Tetragonal BaIn6Ga2 from first principles

The starting structure is a calculated one from the Alexandria database (agm005821689).

Method
Structure relaxed by PBEsol in our DFT code. Relaxed separately: the hybrid HSE06 (our DFT code), the machine-learned potential MACE-MPA-0 and r2SCAN (our DFT code).

Computing times, on virtual CPUs of a shared AMD EPYC server
Method | k-points | One run
PBEsol (our DFT code) | 7×7×3 | 23 s on 1 CPU
r2SCAN (our DFT code) | 7×7×3 | 25 s on 1 CPU
MS-B86bl (VASP) | 7×7×3 | not given
HSE06 (our DFT code) | 7×7×3 | 36 s on 6 CPUs
MACE-MPA-0 | n/a | under 1 s on 1 CPU
One run is the wall time to compute the 9-atom cell from scratch, at fixed geometry with those k-points, plus any analysis of its bands, orbitals and charges, which differs between methods.

PBEsol: This metal's shear constants change too much with the k-mesh or smearing to give. HSE06 tends to make a metal's bands too wide and its moments too large, so a GGA is often nearer to measurement. The density of states is a broadened average over interpolated bands, and can be 20% or more from the value at the Fermi level itself.

Properties
Formation energy (eV/atom): PBEsol gives −0.189, HSE06 gives −0.191, MACE-MPA-0 gives −0.180, r2SCAN gives −0.213
Volume per atom (Å³): PBEsol gives 25.54, HSE06 gives 26.67, MACE-MPA-0 gives 27.37, r2SCAN gives 26.35
Bulk modulus (GPa): PBEsol gives 43, HSE06 gives 38
Density of states within 0.4 eV of E_F (states/eV per atom): PBEsol gives 0.45, HSE06 gives 0.39, r2SCAN gives 0.43

It has no band gap in PBEsol, and the states at the Fermi level are mainly In p and In s. It has none in HSE06 either. With 9×9×4 k-points in place of 7×7×3, PBEsol gives a density of states within 0.4 eV of E_F of 0.50 states/eV per atom.

Stability
At 0 K, MACE-MPA-0 finds almost no stiffness against one strain.

Structure
The crystal is tetragonal (P4/mmm). Its primitive cell in extended XYZ format, in Å:
9
Lattice="4.5784 0 0 0 4.5784 0 0 0 10.9671" pbc="T T T"
Ga 2.289 2.289 1.275
Ga 2.289 2.289 9.692
In 0 0 5.484
In 2.289 2.289 5.484
In 0 2.289 3.013
In 0 2.289 7.954
In 2.289 0 3.013
In 2.289 0 7.954
Ba 0 0 0